CdGa4P4S (R3m)

The starting structure is a calculated one, made by putting other elements into a structure from the Materials Project or the Crystallography Open Database and relaxing it with the learned potential PET-OMat.

Method
We optimised the atoms and lattice with plane-wave r2SCAN, keeping the symmetry. We then ran the hybrid HSE06 on the result. For comparison we relaxed it with PBEsol.

Computing times, on virtual CPUs of a shared AMD EPYC server
Method | k-points | One run
r2SCAN | 7×7×7 | 1.8 min on 1 CPU
PBEsol | 7×7×7 | 89 s on 1 CPU
r2SCAN+D3(BJ)-ATM | 7×7×7 | 53 s on 1 CPU
RS-DDH | 4×4×4 | 72 s on 2 CPUs
HSE06 | 4×4×4 | 91 s on 2 CPUs
One run is the wall time to compute the 10-atom cell from scratch, at fixed geometry with those k-points, plus any analysis of its bands, orbitals and charges, which differs between methods. One run of RS-DDH leaves out the run for its permittivity. Semilocal runs correct the energies, forces and stresses of HSE06 for a coarse k-mesh, and a single run's time leaves them out.

The formation energy's elemental references include orthorhombic P and the S8 molecule. The HSE06 k-mesh is coarse, which can put its gap about 0.05 eV off.

Structure
{"space_group": "R3m (No. 160, hexagonal axes)", "abc_angstrom": [3.885, 3.885, 48.457], "angles": [90, 90, 120], "sites": [["P", "3a", 0, 0, 0.0516], ["P", "3a", 0, 0, 0.246], ["P", "3a", 0, 0, 0.4498], ["P", "3a", 0, 0, 0.8479], ["S", "3a", 0, 0, 0.6422], ["Ga", "3a", 0, 0, 0.197], ["Ga", "3a", 0, 0, 0.4008], ["Ga", "3a", 0, 0, 0.5948], ["Ga", "3a", 0, 0, 0.7989], ["Cd", "3a", 0, 0, 0.0001]]}

Properties
Property | r2SCAN | HSE06 | PBEsol
Band gap (eV) | 1.91 | 2.38 | 1.44
Formation energy (eV/atom) | −0.565 | n/a | −0.440
Volume per atom (Å³) | 21.11 | n/a | 20.89
Mean static permittivity | 11.1 | n/a | 12.3
Harmonic-mean electron mass (m_e) | n/a | n/a | 0.141

In r2SCAN the gap is direct; the valence edge is mainly P p; the conduction edge is mainly Ga s and P s.

Stability
At 0 K, r2SCAN finds no imaginary vibration at the zone centre.